Relaxed structures: PdAu

In strained PdAu, one Au atom in 16 was replaced by Ag or Pt. All runs used one cell of 32 atoms, in which the atoms and the lattice normal to the strained plane relaxed.

Ag substituting for Au in PdAu (R-3m), under -0.5% of biaxial strain in the (0001) plane ({111} on the underlying cubic axes), 1 in 16, relaxed in PBEsol (VASP):
{"group": "R-3m", "cell": {"a": 11.273, "c": 13.695}, "sites": [["Ag", "3a", 0, 0, 0], ["Au", "9e", 0, 0.5, 0], ["Au", "18f", 0, 0.2491, 0], ["Au", "18h", 0.0834, 0.1669, 0.6666], ["Pd", "3b", 0, 0, 0.5], ["Pd", "9d", 0, 0.5, 0.5], ["Pd", "18g", 0, 0.2502, 0.5], ["Pd", "18h", 0.0833, 0.1665, 0.1668]]}

Pt substituting for Au in PdAu (R-3m), under -0.5% of biaxial strain in the (0001) plane ({111} on the underlying cubic axes), 1 in 16, relaxed in PBEsol (VASP):
{"group": "R-3m", "cell": {"a": 11.273, "c": 13.681}, "sites": [["Au", "9e", 0, 0.5, 0], ["Au", "18f", 0, 0.249, 0], ["Au", "18h", 0.0834, 0.1667, 0.6667], ["Pd", "3b", 0, 0, 0.5], ["Pd", "9d", 0, 0.5, 0.5], ["Pd", "18g", 0, 0.2502, 0.5], ["Pd", "18h", 0.0827, 0.1653, 0.1657], ["Pt", "3a", 0, 0, 0]]}
